Relaxed structures from a DFT study of Sn on Se's site in ZnSe (F-43m)

They can include metastable forms and reference structures, such as a clean host or a free molecule. Learned potentials proposed many of the starting structures, and made any amorphous part.

A periodic cell (Se26SnZn27, charge -2), relaxed in r2SCAN:
54
Lattice="-8.4998 0 8.4998 0 8.4998 8.4998 -8.4998 8.4998 0" pbc="T T T"
Zn -5.659 2.848 2.836
Zn -8.513 5.69 2.848
Zn -11.317 8.49 2.843
Zn -8.515 11.328 2.854
Se -4.244 4.265 4.252
Se -7.083 7.062 4.271
Se -9.958 9.906 4.295
Zn -8.498 2.836 5.707
Zn -2.831 2.84 5.663
Zn -5.693 5.682 5.663
Zn -14.156 8.491 5.68
Zn -8.506 8.49 5.65
Se -12.699 9.906 7.035
Se -7.061 4.273 7.059
Se -9.904 7.062 7.09
Se -4.238 7.087 7.069
Se -7.083 9.915 7.078
Se -9.916 12.764 7.078
Zn -11.292 2.838 8.498
Zn -8.494 5.63 8.502
Zn -14.15 5.692 8.483
Zn -16.975 8.505 8.527
Zn -11.345 8.489 8.489
Zn -5.657 8.499 8.49
Zn -14.137 11.329 8.48
Zn -8.503 11.347 8.494
Zn -11.331 14.185 8.518
Se -9.939 4.276 9.935
Se -12.723 7.06 9.912
Se -7.08 7.076 9.917
Se -9.919 9.915 9.913
Se -4.242 9.913 9.92
Sn -15.583 9.975 9.908
Se -12.715 12.781 9.903
Se -7.081 12.758 9.916
Se -9.942 15.558 9.92
Zn -11.332 5.684 11.306
Zn -14.195 8.506 11.298
Zn -8.507 8.499 11.339
Zn -11.367 11.339 11.337
Zn -14.165 14.135 11.331
Se -12.752 15.563 12.746
Se -9.925 7.085 12.76
Se -12.746 9.901 12.75
Se -7.077 9.914 12.753
Se -9.911 12.726 12.753
Se -15.594 12.778 12.778
Zn -14.16 11.338 14.128
Zn -11.332 8.563 14.162
Zn -16.972 14.184 14.167
Zn -11.329 14.156 14.167
Se -9.919 9.897 15.579
Se -12.745 12.726 15.583
Se -15.577 15.561 15.558

A periodic cell (Se26SnZn27), relaxed in r2SCAN:
54
Lattice="-8.4998 0 8.4998 0 8.4998 8.4998 -8.4998 8.4998 0" pbc="T T T"
Zn -2.784 0.014 2.791
Zn -2.836 5.642 2.839
Zn -5.635 8.421 2.911
Se -9.799 9.965 4.137
Se -4.241 4.195 4.249
Se -7.086 7.007 4.287
Zn -8.466 8.514 5.63
Zn -5.695 0.019 5.709
Zn -5.646 5.641 5.658
Zn -11.328 5.683 5.665
Zn -2.83 8.472 5.662
Zn -11.336 11.287 5.664
Zn -8.514 14.137 5.666
Se -7.171 4.318 7.026
Se -4.244 7.044 7.079
Se -9.954 7.17 7.054
Se -7.066 9.906 7.078
Se -9.92 12.692 7.075
Se -12.867 9.973 7.202
Zn -0.03 8.418 8.426
Zn -8.535 5.764 8.461
Zn -11.382 8.519 8.535
Zn -5.65 8.489 8.487
Zn -8.491 11.31 8.507
Zn -11.326 14.142 8.481
Zn -5.655 14.148 8.499
Zn -5.751 3.16 8.558
Se -9.944 4.296 9.839
Se -12.728 7.026 9.93
Se -7.079 7.095 9.918
Sn -15.57 9.782 9.905
Se -9.924 9.907 9.93
Se -4.237 9.906 9.902
Se -7.082 12.727 9.914
Se -9.937 15.521 9.9
Se -12.707 12.807 9.994
Zn -8.434 3.148 11.303
Zn -8.51 8.491 11.344
Zn -5.674 11.311 11.32
Zn -8.507 14.149 11.33
Zn -5.618 5.77 11.369
Zn -11.339 11.298 11.372
Se -9.914 7.04 12.747
Se -12.717 9.867 12.782
Se -7.092 9.906 12.755
Se -9.928 12.745 12.757
Se -15.482 12.81 12.8
Se -12.705 15.673 12.785
Zn -14.113 11.296 14.175
Zn -8.544 11.297 14.161
Se -9.941 9.862 15.548
Se -15.577 15.504 15.542
Se -12.726 12.744 15.578
Zn -11.32 11.291 16.956

A periodic cell (Se26SnZn27, atomic moments summing to 1.2 μB), relaxed in r2SCAN:
54
Lattice="-8.4998 0 8.4998 0 8.4998 8.4998 -8.4998 8.4998 0" pbc="T T T"
Zn -5.667 2.837 2.829
Zn -8.487 5.695 2.827
Zn -2.836 5.665 2.828
Zn -0.111 2.929 2.931
Se -4.244 4.237 4.252
Se -7.061 7.07 4.268
Se -9.933 9.876 4.272
Zn -2.828 2.841 5.667
Zn -11.332 5.668 5.665
Zn -5.665 5.664 5.662
Zn -8.474 8.48 5.678
Zn -2.829 8.458 5.667
Zn -5.648 11.33 5.682
Se -7.102 4.261 7.057
Se -9.914 7.076 7.085
Se -4.247 7.058 7.091
Se -12.725 9.877 7.061
Se -7.077 9.911 7.088
Se -9.91 12.738 7.085
Zn -5.576 2.927 8.377
Zn -14.168 5.695 8.511
Zn -8.494 5.678 8.502
Zn -11.323 8.481 8.524
Zn -5.657 8.5 8.493
Zn -8.492 11.334 8.506
Zn -11.322 14.164 8.507
Se -9.934 4.257 9.897
Se -12.736 7.076 9.94
Se -7.08 7.083 9.915
Sn -15.57 9.878 9.925
Se -9.911 9.911 9.919
Se -4.249 9.913 9.914
Se -12.734 12.746 9.928
Se -7.079 12.754 9.918
Se -9.917 15.583 9.898
Zn -5.671 5.67 11.324
Zn -8.503 8.499 11.337
Zn -2.842 8.485 11.311
Zn -11.319 11.33 11.346
Zn -14.073 8.534 11.44
Se -9.906 7.058 12.747
Se -7.083 9.913 12.745
Se -9.908 12.77 12.735
Se -12.75 15.571 12.743
Se -12.676 9.931 12.821
Se -15.563 12.748 12.766
Zn -5.683 8.485 14.15
Zn -8.512 11.338 14.144
Zn -16.989 14.164 14.172
Se -9.984 9.942 15.51
Se -12.758 12.769 15.591
Se -15.593 15.578 15.573
Zn -8.597 8.547 16.884
Zn -11.349 11.337 16.985

A periodic cell (Se26SnZn27, charge +2), relaxed in r2SCAN:
54
Lattice="-8.4998 0 8.4998 0 8.4998 8.4998 -8.4998 8.4998 0" pbc="T T T"
Zn -5.685 5.68 0.034
Zn -8.476 5.665 2.822
Zn -2.859 5.667 2.845
Zn -0.284 3.177 3.128
Zn -5.485 8.511 3.076
Se -9.876 9.843 4.227
Se -4.241 4.211 4.25
Se -7.065 7.057 4.278
Zn -5.645 5.634 5.666
Zn -11.335 5.676 5.668
Zn -2.839 8.385 5.665
Zn -8.449 8.471 5.724
Zn -11.318 11.329 5.661
Zn -8.513 14.166 5.698
Zn -5.638 11.313 5.75
Se -7.147 4.232 7.064
Se -4.258 7.031 7.107
Se -9.924 7.082 7.088
Se -12.74 9.851 7.08
Se -7.071 9.903 7.111
Se -9.905 12.71 7.09
Zn -5.387 3.13 8.202
Zn -8.491 5.713 8.506
Zn -5.658 8.489 8.504
Zn -8.482 11.323 8.52
Zn -2.897 11.318 8.479
Zn -11.312 14.144 8.49
Zn -11.295 8.486 8.551
Se -9.947 4.255 9.864
Se -12.766 7.105 9.948
Se -7.082 7.085 9.918
Se -9.9 9.91 9.928
Se -4.259 9.907 9.912
Se -7.079 12.744 9.922
Se -9.897 15.587 9.899
Sn -15.683 9.636 10.027
Se -12.735 12.729 9.972
Zn -5.672 5.716 11.325
Zn -8.501 8.494 11.334
Zn -2.868 8.48 11.285
Zn -5.672 11.327 11.322
Zn -11.275 11.31 11.359
Se -9.898 7.04 12.739
Se -7.089 9.91 12.729
Se -9.912 12.79 12.737
Se -12.743 15.584 12.75
Se -15.516 12.75 12.79
Se -12.642 9.957 12.872
Zn -5.706 8.489 14.118
Zn -8.527 11.315 14.091
Se -10.04 9.964 15.461
Se -12.762 12.8 15.605
Se -15.593 15.599 15.595
Zn -8.71 8.53 16.766

A periodic cell (Se26SnZn27, charge +2, atomic moments summing to 1.2 μB), relaxed in r2SCAN:
54
Lattice="-8.4998 0 8.4998 0 8.4998 8.4998 -8.4998 8.4998 0" pbc="T T T"
Zn -2.855 5.68 2.872
Zn -0.179 3.161 3.019
Zn -5.45 8.312 3.028
Se -9.879 9.9 4.223
Se -4.258 4.226 4.256
Se -7.105 7.056 4.264
Zn -2.824 2.855 5.662
Zn -11.333 5.671 5.67
Zn -5.647 5.664 5.67
Zn -0.038 5.678 5.692
Zn -8.476 8.511 5.709
Zn -2.838 8.469 5.674
Zn -5.665 11.327 5.711
Se -7.135 4.25 7.072
Se -9.921 7.094 7.07
Se -4.257 7.064 7.099
Se -12.742 9.866 7.084
Se -7.073 9.912 7.1
Se -9.917 12.725 7.101
Zn -5.364 3.157 8.198
Zn -0.183 8.318 8.274
Zn -8.507 5.726 8.508
Zn -2.832 5.665 8.486
Zn -11.284 8.499 8.533
Zn -5.669 8.499 8.509
Zn -8.489 11.325 8.514
Zn -2.873 11.328 8.501
Zn -5.671 14.126 8.509
Se -9.968 4.301 9.879
Se -12.734 7.053 9.892
Se -7.081 7.08 9.922
Se -9.9 9.907 9.93
Se -4.258 9.913 9.914
Se -7.08 12.735 9.921
Se -9.916 15.563 9.943
Se -12.734 12.744 9.974
Sn -15.756 9.787 10.09
Zn -5.67 5.727 11.346
Zn -8.5 8.489 11.337
Zn -2.868 8.515 11.315
Zn -5.673 11.326 11.328
Zn -8.493 14.119 11.332
Zn -11.289 11.3 11.353
Se -7.089 9.907 12.738
Se -9.917 7.072 12.757
Se -12.725 9.929 12.792
Se -9.921 12.745 12.759
Se -15.54 12.802 12.81
Se -12.727 15.596 12.759
Zn -5.693 8.499 14.119
Zn -8.512 11.304 14.125
Se -9.954 9.933 15.558
Se -12.741 12.751 15.581
Se -15.551 15.549 15.568

A periodic cell (Se26SnZn27, charge +4), relaxed in r2SCAN:
54
Lattice="-8.4998 0 8.4998 0 8.4998 8.4998 -8.4998 8.4998 0" pbc="T T T"
Zn -2.915 5.754 2.978
Zn -5.319 8.172 3.186
Zn -0.352 3.192 3.347
Se -4.216 4.182 4.287
Se -7.098 7.045 4.289
Se -9.916 9.834 4.281
Zn -5.519 5.753 5.592
Zn -2.885 8.351 5.619
Zn -11.338 5.678 5.667
Zn -8.454 8.509 5.742
Zn -11.287 11.284 5.717
Zn -8.443 14.104 5.724
Zn -5.662 11.279 5.753
Se -7.122 4.22 7.116
Se -9.937 7.092 7.066
Se -12.726 9.834 7.085
Se -7.064 9.889 7.125
Se -9.89 12.712 7.115
Se -4.207 7.035 7.164
Zn -0.366 7.98 8.141
Zn -5.163 3.181 8.166
Zn -8.495 5.857 8.507
Zn -11.263 8.508 8.546
Zn -5.666 8.496 8.52
Zn -8.482 11.304 8.524
Zn -3.02 11.335 8.524
Zn -11.28 14.103 8.562
Zn -5.673 14.093 8.554
Sn -8.031 2.381 8.975
Se -9.891 4.221 9.88
Se -12.719 7.047 9.902
Se -7.057 7.088 9.95
Se -9.883 9.889 9.94
Se -4.267 9.886 9.947
Se -7.072 12.704 9.932
Se -12.715 12.734 10.02
Se -9.913 15.542 10.004
Zn -5.66 5.72 11.347
Zn -8.489 8.497 11.339
Zn -2.886 8.499 11.338
Zn -11.252 11.279 11.346
Zn -5.668 11.326 11.338
Zn -8.447 14.092 11.334
Se -7.062 9.889 12.739
Se -9.844 7.033 12.795
Se -12.688 9.923 12.818
Se -15.49 12.733 12.79
Se -9.931 12.767 12.751
Se -12.74 15.574 12.764
Zn -8.484 11.337 13.993
Zn -5.669 8.498 14.116
Se -9.877 9.967 15.632
Se -12.756 12.765 15.572
Se -15.504 15.542 15.591

A periodic cell (Se26SnZn27, charge -1, atomic moments summing to 0.6 μB), relaxed in r2SCAN:
54
Lattice="-8.4998 0 8.4998 0 8.4998 8.4998 -8.4998 8.4998 0" pbc="T T T"
Zn -5.665 2.838 2.83
Zn -8.512 5.671 2.841
Zn -11.305 8.501 2.822
Zn -5.667 8.465 2.846
Se -9.892 9.937 4.228
Se -4.242 4.238 4.253
Se -7.087 7.038 4.278
Zn -8.493 8.5 5.643
Zn -5.669 5.67 5.66
Zn -14.171 8.499 5.686
Zn -11.333 11.309 5.663
Se -7.11 4.292 7.044
Se -9.926 7.102 7.073
Se -4.243 7.071 7.077
Se -12.769 9.936 7.104
Se -7.08 9.911 7.079
Se -9.921 12.735 7.076
Zn -5.679 2.987 8.508
Zn -14.152 5.67 8.489
Zn -8.51 5.688 8.488
Zn -2.83 5.669 8.5
Zn -11.356 8.499 8.507
Zn -5.656 8.498 8.49
Zn -8.497 11.338 8.499
Zn -8.498 16.96 8.48
Se -9.947 4.288 9.89
Se -12.725 7.044 9.916
Se -7.079 7.083 9.917
Sn -15.585 9.89 9.913
Se -9.918 9.912 9.917
Se -4.242 9.911 9.914
Se -7.081 12.748 9.916
Se -12.709 12.789 9.948
Se -9.941 15.541 9.913
Zn -8.475 2.988 11.328
Zn -11.335 5.671 11.324
Zn -8.505 8.498 11.339
Zn -14.147 14.193 11.348
Zn -11.349 11.313 11.355
Se -9.92 7.071 12.753
Se -12.733 9.883 12.765
Se -7.081 9.911 12.753
Se -9.918 12.729 12.756
Se -15.543 12.795 12.792
Se -12.727 15.604 12.764
Zn -14.14 11.314 14.15
Zn -8.499 5.668 14.166
Zn -11.332 8.524 14.164
Zn -8.517 11.312 14.186
Zn -11.328 14.158 14.167
Se -15.575 15.534 15.549
Se -9.929 9.88 15.566
Se -12.737 12.729 15.58
Zn -11.307 11.313 16.98

A periodic cell (Se26SnZn27, charge +1, atomic moments summing to 0.6 μB), relaxed in r2SCAN:
54
Lattice="-8.4998 0 8.4998 0 8.4998 8.4998 -8.4998 8.4998 0" pbc="T T T"
Zn -5.678 5.685 0.02
Zn -8.487 5.674 2.828
Zn -2.861 5.663 2.855
Zn -5.537 8.502 2.971
Se -9.87 9.895 4.215
Se -4.253 4.209 4.261
Se -7.064 7.055 4.273
Zn -5.662 5.641 5.667
Zn -11.335 5.67 5.673
Zn -2.841 8.422 5.674
Zn -8.462 8.489 5.684
Zn -11.32 11.321 5.66
Zn -5.642 11.32 5.709
Zn -8.52 14.162 5.696
Se -7.152 4.238 7.071
Se -4.261 7.032 7.105
Se -9.918 7.096 7.076
Se -12.755 9.86 7.098
Se -7.072 9.905 7.096
Se -9.919 12.71 7.097
Zn -5.43 3.113 8.252
Zn -8.513 5.711 8.512
Zn -5.659 8.492 8.502
Zn -8.484 11.323 8.515
Zn -2.868 11.325 8.482
Zn -11.323 14.147 8.503
Zn -11.306 8.473 8.554
Se -9.966 4.285 9.876
Se -12.743 7.07 9.944
Se -7.081 7.081 9.921
Se -9.902 9.903 9.931
Se -4.252 9.909 9.913
Se -7.082 12.747 9.92
Se -9.911 15.575 9.899
Sn -15.704 9.772 10.049
Se -12.739 12.73 9.986
Zn -8.506 8.482 11.346
Zn -2.839 8.497 11.299
Zn -5.676 11.327 11.321
Zn -5.673 5.712 11.351
Zn -11.292 11.292 11.377
Zn -8.613 3.1 11.452
Se -7.09 9.906 12.74
Se -9.912 12.772 12.745
Se -9.915 7.044 12.754
Se -12.679 9.921 12.841
Se -15.532 12.784 12.808
Se -12.73 15.597 12.752
Zn -5.707 8.478 14.137
Zn -8.539 11.298 14.125
Se -10.007 9.929 15.508
Se -12.758 12.778 15.597
Se -15.595 15.568 15.574
Zn -8.616 8.519 16.837

A periodic cell (Se26SnZn27, charge +1, atomic moments summing to 1.8 μB), relaxed in r2SCAN:
54
Lattice="-8.4998 0 8.4998 0 8.4998 8.4998 -8.4998 8.4998 0" pbc="T T T"
Zn -2.841 5.676 2.854
Zn -0.145 2.978 2.983
Zn -5.525 8.359 2.979
Se -4.255 4.245 4.252
Se -7.108 7.062 4.272
Se -9.941 9.889 4.282
Zn -2.833 2.863 5.67
Zn -11.334 5.669 5.67
Zn -5.654 5.674 5.668
Zn -0.019 5.675 5.677
Zn -8.494 8.506 5.701
Zn -2.837 8.495 5.672
Zn -5.671 11.328 5.695
Se -7.1 4.266 7.066
Se -9.915 7.074 7.086
Se -4.251 7.08 7.09
Se -12.722 9.89 7.063
Se -7.081 9.911 7.098
Se -9.913 12.744 7.096
Zn -5.523 2.973 8.364
Zn -0.141 8.361 8.366
Zn -8.495 5.689 8.509
Zn -2.83 5.674 8.489
Zn -11.302 8.505 8.508
Zn -5.667 8.499 8.507
Zn -8.498 11.328 8.508
Zn -2.854 11.33 8.509
Zn -5.673 14.141 8.508
Se -9.942 4.27 9.904
Se -12.734 7.062 9.895
Se -7.082 7.083 9.921
Sn -15.586 9.945 9.92
Se -9.908 9.91 9.925
Se -4.256 9.912 9.921
Se -7.083 12.737 9.922
Se -12.724 12.767 9.943
Se -9.934 15.559 9.949
Zn -5.673 5.69 11.335
Zn -8.499 8.497 11.338
Zn -2.862 8.507 11.334
Zn -11.31 11.326 11.336
Zn -5.669 11.33 11.335
Zn -8.495 14.14 11.335
Se -7.084 9.912 12.747
Se -9.918 7.082 12.756
Se -12.734 9.934 12.772
Se -9.918 12.746 12.759
Se -15.564 12.768 12.783
Se -12.748 15.575 12.756
Zn -5.671 8.506 14.142
Zn -8.497 11.327 14.151
Se -9.935 9.933 15.572
Se -12.747 12.746 15.585
Se -15.559 15.561 15.571

A periodic cell (Se26SnZn27, charge +3, atomic moments summing to 0.6 μB), relaxed in r2SCAN:
54
Lattice="-8.4998 0 8.4998 0 8.4998 8.4998 -8.4998 8.4998 0" pbc="T T T"
Zn -5.676 5.652 0.025
Sn -7.882 9.314 2.045
Zn -5.495 8.319 3.081
Zn -0.364 3.437 3.163
Se -9.755 9.85 4.136
Se -4.205 4.227 4.21
Se -7.074 6.957 4.344
Zn -2.832 2.927 5.701
Zn -5.579 5.574 5.73
Zn -11.325 5.674 5.669
Zn -5.652 11.325 5.717
Zn -8.422 8.449 5.774
Se -12.673 9.885 7.035
Se -7.105 4.212 7.103
Se -9.921 7.079 7.085
Se -4.214 7.073 7.087
Se -7.048 9.909 7.097
Se -9.834 12.741 7.071
Zn -0.316 8.326 8.097
Zn -5.303 3.139 8.19
Zn -2.81 5.632 8.434
Zn -8.458 5.735 8.493
Zn -11.273 8.517 8.528
Zn -5.646 8.491 8.498
Zn -8.467 11.306 8.518
Zn -2.91 11.343 8.479
Se -9.988 4.329 9.827
Se -12.788 7.134 9.889
Se -7.065 7.098 9.909
Se -9.888 9.911 9.922
Se -4.243 9.912 9.901
Se -7.052 12.719 9.913
Se -12.685 12.77 9.95
Se -9.832 15.569 9.979
Zn -5.645 5.744 11.295
Zn -11.37 5.753 11.313
Zn -8.484 8.505 11.325
Zn -2.918 8.491 11.299
Zn -11.278 11.304 11.329
Zn -5.657 11.31 11.329
Zn -8.446 14.025 11.381
Se -9.903 7.084 12.733
Se -7.075 9.912 12.732
Se -12.751 9.953 12.755
Se -9.931 12.733 12.769
Se -15.5 12.802 12.778
Se -12.73 15.585 12.759
Zn -11.355 8.484 14.106
Zn -5.666 8.534 14.108
Zn -8.475 11.324 14.112
Zn -8.469 5.734 14.166
Se -10.013 9.991 15.488
Se -12.768 12.788 15.578
Se -15.539 15.619 15.594

A periodic cell (Se26SnZn27, charge +4), relaxed in r2SCAN:
54
Lattice="-8.4998 0 8.4998 0 8.4998 8.4998 -8.4998 8.4998 0" pbc="T T T"
Zn -2.914 2.893 0.07
Zn -5.644 5.641 0.096
Zn -2.916 0.089 2.878
Zn -5.652 2.88 2.877
Zn -8.457 5.648 2.869
Zn -2.844 5.687 2.861
Zn -0.294 3.181 3.159
Zn -5.311 8.222 3.213
Se -4.244 4.295 4.285
Se -7.12 7.139 4.278
Se -9.905 9.92 4.284
Zn -5.64 0.104 5.627
Zn -8.463 2.892 5.63
Zn -2.924 8.562 5.646
Zn -2.844 2.873 5.667
Zn -11.316 5.737 5.709
Zn -5.696 5.689 5.667
Zn -8.49 8.56 5.758
Zn -5.657 11.353 5.802
Se -7.126 4.298 7.119
Se -9.909 7.13 7.116
Se -4.26 7.118 7.115
Se -12.718 9.929 7.122
Se -7.086 9.954 7.134
Se -9.886 12.817 7.117
Zn -1.157 7.222 7.249
Zn -5.355 3.191 8.219
Zn -8.493 5.778 8.539
Zn -11.253 8.564 8.544
Zn -2.94 5.63 8.551
Zn -5.694 8.567 8.56
Zn -8.462 11.371 8.564
Sn -16.52 9.069 9.044
Se -9.913 4.296 9.907
Se -12.721 7.133 9.922
Se -4.269 9.958 9.947
Se -9.863 15.669 9.908
Se -7.088 7.135 9.954
Se -9.881 9.955 9.956
Se -12.742 12.767 10.02
Se -7.068 12.773 9.966
Zn -5.66 5.802 11.339
Zn -8.464 8.571 11.364
Zn -11.227 11.369 11.359
Se -9.893 7.117 12.829
Se -12.724 10.028 12.792
Se -7.076 9.964 12.775
Se -15.468 12.742 12.752
Se -9.911 12.811 12.796
Se -12.74 15.621 12.795
Zn -16.899 14.089 14.08
Se -12.736 12.814 15.614
Se -9.864 9.916 15.673
Se -15.583 15.678 15.688

A periodic cell (Se26SnZn27, charge +4), relaxed in r2SCAN:
54
Lattice="-8.4998 0 8.4998 0 8.4998 8.4998 -8.4998 8.4998 0" pbc="T T T"
Zn -2.892 2.879 0.053
Zn -5.625 5.637 0.085
Zn -2.907 0.074 2.877
Zn -5.626 2.872 2.869
Zn -8.433 5.639 2.865
Zn -2.807 5.657 2.85
Zn -0.309 3.166 3.169
Zn -5.272 8.198 3.206
Se -4.204 4.268 4.278
Se -7.08 7.111 4.278
Se -9.888 9.883 4.297
Zn -5.63 0.095 5.618
Zn -8.445 2.881 5.627
Zn -11.296 5.725 5.709
Zn -5.645 5.668 5.659
Zn -11.314 11.349 5.667
Zn -8.452 8.525 5.757
Zn -5.626 11.325 5.795
Se -7.084 4.284 7.101
Se -9.873 7.099 7.112
Se -4.216 7.101 7.111
Se -12.686 9.895 7.114
Se -7.053 9.926 7.134
Se -9.856 12.802 7.122
Zn -1.149 7.133 7.256
Zn -5.321 3.164 8.205
Zn -8.453 5.747 8.531
Zn -11.219 8.537 8.539
Zn -5.659 8.547 8.562
Zn -8.422 11.346 8.561
Zn -11.434 14.103 8.566
Sn -16.511 9.039 8.999
Se -9.888 4.279 9.893
Se -12.685 7.106 9.915
Se -7.051 7.108 9.945
Se -9.845 9.932 9.946
Se -4.249 9.947 9.942
Se -9.853 15.638 9.91
Se -12.718 12.731 10.025
Se -7.042 12.762 9.96
Zn -5.635 5.771 11.34
Zn -8.422 8.55 11.345
Zn -11.182 11.345 11.362
Se -15.448 12.702 12.738
Se -9.862 7.098 12.806
Se -12.689 10.011 12.789
Se -7.056 9.958 12.76
Se -9.887 12.803 12.797
Se -12.725 15.605 12.792
Zn -16.902 14.042 14.028
Zn -11.381 8.541 14.131
Se -12.717 12.793 15.607
Se -9.853 9.904 15.65
Se -15.573 15.641 15.661

A periodic cell (Se26SnZn27, charge +3, atomic moments summing to 0.6 μB), relaxed in r2SCAN:
54
Lattice="-8.4998 0 8.4998 0 8.4998 8.4998 -8.4998 8.4998 0" pbc="T T T"
Zn -5.69 5.629 0.079
Zn -5.685 2.825 2.862
Zn -8.465 5.625 2.866
Zn -2.945 5.728 2.864
Zn -0.544 3.206 3.111
Zn -5.439 8.416 3.116
Se -7.119 7.137 4.245
Se -4.282 4.243 4.271
Se -9.96 9.861 4.257
Zn -5.682 5.725 5.616
Zn -2.891 2.806 5.66
Zn -11.342 5.674 5.704
Zn -0.106 5.651 5.744
Zn -8.495 8.521 5.728
Zn -2.736 8.416 5.811
Zn -5.607 11.27 5.834
Se -7.191 4.351 7.003
Se -4.268 7.03 7.133
Se -9.962 7.127 7.088
Se -12.795 9.86 7.084
Se -7.089 9.886 7.14
Se -9.941 12.65 7.111
Zn -5.45 3.188 8.021
Zn -0.315 8.122 8.234
Zn -8.54 5.765 8.503
Zn -11.327 8.522 8.55
Zn -5.676 8.479 8.542
Zn -2.908 11.304 8.531
Zn -11.306 14.146 8.456
Zn -8.488 11.298 8.562
Se -10.046 4.359 9.854
Se -12.813 7.142 9.926
Se -7.106 7.068 9.942
Se -4.288 9.905 9.937
Se -9.911 9.883 9.956
Se -12.823 12.596 10.02
Se -7.093 12.719 9.953
Se -9.97 15.5 9.987
Sn -15.003 10.771 10.554
Zn -2.925 8.493 11.323
Zn -5.692 5.741 11.353
Zn -8.507 8.478 11.369
Zn -11.216 11.267 11.439
Se -15.53 12.598 12.719
Se -9.92 7.03 12.773
Se -7.11 9.902 12.758
Se -9.912 12.774 12.797
Se -12.764 15.558 12.781
Se -12.6 9.909 12.95
Zn -5.725 8.489 14.119
Zn -8.514 11.301 14.14
Se -12.753 12.778 15.635
Se -15.568 15.5 15.571
Se -9.873 9.94 15.675

A periodic cell (Se26SnZn27, charge +2), relaxed in r2SCAN:
54
Lattice="-8.4998 0 8.4998 0 8.4998 8.4998 -8.4998 8.4998 0" pbc="T T T"
Zn -8.451 5.723 2.801
Zn -2.813 5.58 2.87
Zn -0.328 3.099 3.17
Se -7.048 7.173 4.205
Se -4.281 4.21 4.287
Se -9.98 9.863 4.329
Zn -5.665 5.75 5.611
Zn -2.876 2.847 5.717
Zn -11.326 5.677 5.668
Zn -2.806 8.398 5.676
Zn -8.455 8.502 5.718
Zn -5.625 11.295 5.732
Zn -8.516 14.072 5.656
Se -7.154 4.323 7.011
Se -9.924 7.094 7.089
Se -4.245 7.054 7.108
Se -7.069 9.913 7.115
Se -9.931 12.699 7.124
Se -12.899 9.836 7.25
Zn -5.341 3.395 8.164
Zn -8.508 5.728 8.526
Zn -5.658 8.498 8.508
Zn -8.481 11.319 8.536
Zn -2.879 11.299 8.478
Zn -5.662 14.115 8.506
Zn -11.256 14.229 8.514
Zn -11.282 8.449 8.591
Sn -15.108 9.572 9.488
Se -9.904 4.197 9.873
Se -12.711 6.99 9.946
Se -7.077 7.081 9.927
Se -9.899 9.899 9.945
Se -4.261 9.913 9.919
Se -7.078 12.742 9.931
Se -9.851 15.672 9.896
Se -12.677 12.801 9.993
Zn -2.867 8.5 11.3
Zn -5.683 11.32 11.33
Zn -5.682 5.718 11.35
Zn -8.501 8.476 11.351
Zn -11.243 11.33 11.374
Zn -13.898 8.54 11.498
Se -9.893 7.006 12.75
Se -7.091 9.9 12.748
Se -9.878 12.83 12.724
Se -15.522 12.682 12.752
Se -12.739 15.589 12.76
Se -12.606 9.957 12.861
Zn -5.736 8.449 14.124
Zn -8.523 11.333 14.086
Se -9.991 9.96 15.472
Se -12.731 12.761 15.585
Se -15.593 15.492 15.554
Zn -8.62 8.539 16.752

A periodic cell (Se26SnZn27, charge +2), relaxed in r2SCAN:
54
Lattice="-8.4998 0 8.4998 0 8.4998 8.4998 -8.4998 8.4998 0" pbc="T T T"
Zn -5.682 5.68 0.038
Zn -8.46 5.625 2.836
Zn -2.871 5.676 2.849
Zn -0.301 3.229 3.134
Zn -5.493 8.492 3.071
Se -4.218 4.177 4.246
Se -9.814 9.814 4.184
Se -7.037 7.001 4.291
Zn -11.279 11.304 5.643
Zn -5.625 5.581 5.683
Zn -11.32 5.657 5.676
Zn -8.414 8.433 5.723
Zn -2.839 8.374 5.661
Zn -5.624 11.298 5.742
Zn -8.497 14.174 5.713
Se -7.112 4.182 7.09
Se -4.241 6.998 7.107
Se -9.903 7.062 7.091
Se -12.693 9.837 7.057
Se -7.051 9.879 7.105
Se -9.877 12.684 7.083
Zn -5.317 3.107 8.185
Zn -0.247 8.518 8.279
Zn -8.466 5.692 8.5
Zn -5.643 8.46 8.501
Zn -8.459 11.298 8.521
Zn -2.901 11.311 8.477
Zn -11.305 14.101 8.488
Zn -11.274 8.47 8.55
Se -9.954 4.262 9.857
Se -12.762 7.106 9.946
Se -7.067 7.057 9.92
Se -9.879 9.885 9.932
Se -4.245 9.882 9.909
Se -7.06 12.721 9.921
Se -9.893 15.536 9.907
Se -12.719 12.7 9.978
Sn -15.84 9.58 10.162
Zn -5.653 5.699 11.327
Zn -2.864 8.448 11.28
Zn -8.482 8.472 11.34
Zn -5.662 11.299 11.322
Zn -11.251 11.287 11.367
Se -9.889 7.025 12.741
Se -7.073 9.888 12.741
Se -15.511 12.747 12.795
Se -9.898 12.762 12.751
Se -12.729 15.563 12.758
Se -12.643 9.934 12.857
Zn -5.687 8.476 14.13
Zn -8.507 11.295 14.105
Se -10.043 9.953 15.459
Se -12.765 12.792 15.608
Se -15.594 15.612 15.618
